Relaxed structures: Al2CS

In Al2CS, one C atom in 7 was replaced by N or P. All runs used one cell of 28 atoms, in which the atoms and the lattice relaxed.

N substituting for C in Al2CS (R3m), 1 in 7, relaxed in PBEsol (GPAW):
{"group": "R3", "cell": {"a": 9.035, "c": 17.988}, "sites": [["Al", "3a", 0, 0, 0.0211], ["Al", "3a", 0, 0, 0.481], ["Al", "9b", 0.0472, 0.8096, 0.6873], ["Al", "9b", 0.0473, 0.8092, 0.1481], ["Al", "9b", 0.143, 0.4287, 0.0213], ["Al", "9b", 0.1447, 0.4282, 0.4801], ["C", "9b", 0.0509, 0.81, 0.7936], ["C", "9b", 0.142, 0.4262, 0.1276], ["N", "3a", 0, 0, 0.1251], ["S", "3a", 0, 0, 0.6209], ["S", "9b", 0.0474, 0.8109, 0.2871], ["S", "9b", 0.144, 0.4301, 0.6222]]}

P substituting for C in Al2CS (R3m), 1 in 7, relaxed in PBEsol (GPAW):
{"group": "R3", "cell": {"a": 9.222, "c": 18.102}, "sites": [["Al", "3a", 0, 0, 0.0089], ["Al", "3a", 0, 0, 0.4787], ["Al", "9b", 0.0459, 0.8105, 0.6881], ["Al", "9b", 0.056, 0.61, 0.8174], ["Al", "9b", 0.1397, 0.4312, 0.4799], ["Al", "9b", 0.1425, 0.4289, 0.0201], ["C", "9b", 0.0406, 0.8107, 0.7939], ["C", "9b", 0.1421, 0.4355, 0.1261], ["P", "3a", 0, 0, 0.1343], ["S", "3a", 0, 0, 0.622], ["S", "9b", 0.0477, 0.8072, 0.2892], ["S", "9b", 0.139, 0.4229, 0.6207]]}
